Crystal record: V2AsPO8 (I-4)

V2AsPO8 was modelled from AlAsO4 (I-4) by replacing 50% of the As by P in an ordered pattern, then replacing Al by V.

PBEsol: plane-wave DFT (GPAW), gave the structure
PBEsol+U: plane-wave DFT (VASP; U = 4 eV on V d), at the PBEsol geometry
LDA+U: local-orbital DFT (SIESTA; U = 3.5 eV on V 3d), at the PBEsol geometry
MACE-MPA-0: machine-learned potential, relaxed for itself

Computing times, on virtual CPUs of a shared server
Method | k-points | One run
PBEsol (GPAW) | 3×3×3 | 6.2 min on 8 CPUs
PBEsol+U (VASP) | 3×3×3 | not given
LDA+U (SIESTA) | 3×3×3 | not given
MACE-MPA-0 | n/a | under 1 s on 1 CPU
One run is the wall time to compute the 24-atom cell from scratch, at fixed geometry with those k-points, plus any analysis of its bands, orbitals and charges, which differs between methods.

The formation energy's elemental references include orthorhombic P. The spins were started parallel, and another order may lie lower.

The crystal is tetragonal, I-4 (No. 82), with a = 7.467 Å, c = 15.122 Å. Its sites are O 8g (0.162, 0.056, 0.5582), 8g (0.456, 0.167, 0.1925), 8g (0.188, 0.043, 0.0627), 8g (0.055, 0.316, 0.1860); V 8g (0.261, 0.246, 0.1249); P 2b (0, 0, 1/2), 2d (1/2, 0, 1/4); As 2a (0, 0, 0), 2c (0, 1/2, 1/4). V has 4 O at 1.87 to 1.88 Å; As has 4 O at 1.73 Å; P has 4 O at 1.55 Å.

Property | Method and value
Band gap (eV) | PBEsol gives 0.70, PBEsol+U gives 2.46, LDA+U gives 2.08
Formation energy (eV/atom) | PBEsol gives −1.804
Spin moment per atom (μB) | PBEsol gives 0.33, PBEsol+U gives 0.33, LDA+U gives 0.33
Volume per atom (Å³) | PBEsol gives 17.57, MACE-MPA-0 gives 18.30

In PBEsol the valence edge is mainly V d; the conduction edge is mainly V d.

At 0 K, MACE-MPA-0 finds a vibration that is very soft or unstable.